Relaxed structures: NbV2C2

In NbV2C2, every V atom was replaced by Ti, Mo or Ta. Each began in the structure of NbV2C2, and the atoms and the lattice relaxed within its symmetry.

NbV2C2 (R-3m), relaxed in SG4 (VASP):
{"group": "R-3m", "cell": {"a": 3.002, "c": 20.943}, "sites": [["C", "6c", 0, 0, 0.3991], ["Nb", "3a", 0, 0, 0], ["V", "6c", 0, 0, 0.2194]]}

NbV2C2 (R-3m), relaxed in LDA (VASP):
{"group": "R-3m", "cell": {"a": 2.998, "c": 20.82}, "sites": [["C", "6c", 0, 0, 0.4002], ["Nb", "3a", 0, 0, 0], ["V", "6c", 0, 0, 0.2189]]}

NbV2C2 (R-3m), relaxed in r2SCAN+SOC (our DFT code):
{"group": "R-3m", "cell": {"a": 3.022, "c": 21.098}, "sites": [["C", "6c", 0, 0, 0.3995], ["Nb", "3a", 0, 0, 0], ["V", "6c", 0, 0, 0.2195]]}

NbV2C2 (R-3m), relaxed in HSE06 (our DFT code):
{"group": "R-3m", "cell": {"a": 2.999, "c": 20.946}, "sites": [["C", "6c", 0, 0, 0.3998], ["Nb", "3a", 0, 0, 0], ["V", "6c", 0, 0, 0.2193]]}

NbV2C2 (R-3m), relaxed in HISS (our DFT code):
{"group": "R-3m", "cell": {"a": 2.984, "c": 20.888}, "sites": [["C", "6c", 0, 0, 0.4001], ["Nb", "3a", 0, 0, 0], ["V", "6c", 0, 0, 0.2191]]}

NbTi2C2 (R-3m), relaxed in PBEsol (our DFT code):
{"group": "R-3m", "cell": {"a": 3.091, "c": 22.023}, "sites": [["C", "6c", 0, 0, 0.3943], ["Nb", "3a", 0, 0, 0], ["Ti", "6c", 0, 0, 0.2236]]}

NbTi2C2 (R-3m), relaxed in SG4 (VASP):
{"group": "R-3m", "cell": {"a": 3.089, "c": 22.027}, "sites": [["C", "6c", 0, 0, 0.3941], ["Nb", "3a", 0, 0, 0], ["Ti", "6c", 0, 0, 0.2236]]}

NbTi2C2 (R-3m), relaxed in LDA (VASP):
{"group": "R-3m", "cell": {"a": 3.079, "c": 21.874}, "sites": [["C", "6c", 0, 0, 0.3952], ["Nb", "3a", 0, 0, 0], ["Ti", "6c", 0, 0, 0.2229]]}

NbTi2C2 (R-3m), relaxed in r2SCAN+SOC (our DFT code):
{"group": "R-3m", "cell": {"a": 3.113, "c": 22.234}, "sites": [["C", "6c", 0, 0, 0.3942], ["Nb", "3a", 0, 0, 0], ["Ti", "6c", 0, 0, 0.2238]]}

NbTi2C2 (R-3m), relaxed in HSE06 (our DFT code):
{"group": "R-3m", "cell": {"a": 3.097, "c": 22.126}, "sites": [["C", "6c", 0, 0, 0.3941], ["Nb", "3a", 0, 0, 0], ["Ti", "6c", 0, 0, 0.2241]]}

NbTi2C2 (R-3m), relaxed in HISS (our DFT code):
{"group": "R-3m", "cell": {"a": 3.089, "c": 22.079}, "sites": [["C", "6c", 0, 0, 0.3941], ["Nb", "3a", 0, 0, 0], ["Ti", "6c", 0, 0, 0.2242]]}

NbMo2C2 (R-3m), relaxed in SG4 (VASP):
{"group": "R-3m", "cell": {"a": 3.04, "c": 22.005}, "sites": [["C", "6c", 0, 0, 0.3944], ["Mo", "6c", 0, 0, 0.2202], ["Nb", "3a", 0, 0, 0]]}

NbMo2C2 (R-3m), relaxed in LDA (VASP):
{"group": "R-3m", "cell": {"a": 3.039, "c": 21.915}, "sites": [["C", "6c", 0, 0, 0.3954], ["Mo", "6c", 0, 0, 0.2199], ["Nb", "3a", 0, 0, 0]]}

NbMo2C2 (R-3m), relaxed in r2SCAN+SOC (our DFT code):
{"group": "R-3m", "cell": {"a": 3.064, "c": 22.135}, "sites": [["C", "6c", 0, 0, 0.3946], ["Mo", "6c", 0, 0, 0.2201], ["Nb", "3a", 0, 0, 0]]}

NbMo2C2 (R-3m), relaxed in HISS (our DFT code):
{"group": "R-3m", "cell": {"a": 3.027, "c": 21.987}, "sites": [["C", "6c", 0, 0, 0.3943], ["Mo", "6c", 0, 0, 0.2204], ["Nb", "3a", 0, 0, 0]]}

NbTa2C2 (R-3m), relaxed in PBEsol (our DFT code):
{"group": "R-3m", "cell": {"a": 3.128, "c": 22.274}, "sites": [["C", "6c", 0, 0, 0.3929], ["Nb", "3a", 0, 0, 0], ["Ta", "6c", 0, 0, 0.2211]]}

NbTa2C2 (R-3m), relaxed in SG4 (VASP):
{"group": "R-3m", "cell": {"a": 3.126, "c": 22.288}, "sites": [["C", "6c", 0, 0, 0.3926], ["Nb", "3a", 0, 0, 0], ["Ta", "6c", 0, 0, 0.2211]]}

NbTa2C2 (R-3m), relaxed in LDA (VASP):
{"group": "R-3m", "cell": {"a": 3.123, "c": 22.195}, "sites": [["C", "6c", 0, 0, 0.3935], ["Nb", "3a", 0, 0, 0], ["Ta", "6c", 0, 0, 0.2209]]}

NbTa2C2 (R-3m), relaxed in r2SCAN+SOC (our DFT code):
{"group": "R-3m", "cell": {"a": 3.145, "c": 22.401}, "sites": [["C", "6c", 0, 0, 0.3931], ["Nb", "3a", 0, 0, 0], ["Ta", "6c", 0, 0, 0.2209]]}

NbTa2C2 (R-3m), relaxed in HSE06 (our DFT code):
{"group": "R-3m", "cell": {"a": 3.135, "c": 22.335}, "sites": [["C", "6c", 0, 0, 0.3926], ["Nb", "3a", 0, 0, 0], ["Ta", "6c", 0, 0, 0.2212]]}

NbTa2C2 (R-3m), relaxed in HISS (our DFT code):
{"group": "R-3m", "cell": {"a": 3.123, "c": 22.306}, "sites": [["C", "6c", 0, 0, 0.3925], ["Nb", "3a", 0, 0, 0], ["Ta", "6c", 0, 0, 0.2212]]}

NbTa2C2 (R-3m), held on the lattice of NbV2C2, relaxed in r2SCAN (our DFT code):
{"group": "R-3m", "cell": {"a": 3.022, "c": 21.101}, "sites": [["C", "6c", 0, 0, 0.3931], ["Nb", "3a", 0, 0, 0], ["Ta", "6c", 0, 0, 0.2193]]}

NbTa2C2 (R-3m), held on the lattice of NbV2C2, relaxed in PBEsol (our DFT code):
{"group": "R-3m", "cell": {"a": 3.004, "c": 20.935}, "sites": [["C", "6c", 0, 0, 0.393], ["Nb", "3a", 0, 0, 0], ["Ta", "6c", 0, 0, 0.2193]]}

NbTa2C2 (R-3m), held on the lattice of NbV2C2, relaxed in SG4 (VASP):
{"group": "R-3m", "cell": {"a": 3.002, "c": 20.942}, "sites": [["C", "6c", 0, 0, 0.3928], ["Nb", "3a", 0, 0, 0], ["Ta", "6c", 0, 0, 0.2193]]}

NbTa2C2 (R-3m), held on the lattice of NbV2C2, relaxed in LDA (VASP):
{"group": "R-3m", "cell": {"a": 2.998, "c": 20.819}, "sites": [["C", "6c", 0, 0, 0.3937], ["Nb", "3a", 0, 0, 0], ["Ta", "6c", 0, 0, 0.219]]}

NbTa2C2 (R-3m), held on the lattice of NbV2C2, relaxed in r2SCAN+SOC (our DFT code):
{"group": "R-3m", "cell": {"a": 3.022, "c": 21.098}, "sites": [["C", "6c", 0, 0, 0.3931], ["Nb", "3a", 0, 0, 0], ["Ta", "6c", 0, 0, 0.2193]]}

NbTa2C2 (R-3m), held on the lattice of NbV2C2, relaxed in HSE06 (our DFT code):
{"group": "R-3m", "cell": {"a": 2.999, "c": 20.948}, "sites": [["C", "6c", 0, 0, 0.3927], ["Nb", "3a", 0, 0, 0], ["Ta", "6c", 0, 0, 0.2196]]}

NbTa2C2 (R-3m), held on the lattice of NbV2C2, relaxed in HISS (our DFT code):
{"group": "R-3m", "cell": {"a": 2.985, "c": 20.884}, "sites": [["C", "6c", 0, 0, 0.3926], ["Nb", "3a", 0, 0, 0], ["Ta", "6c", 0, 0, 0.2196]]}
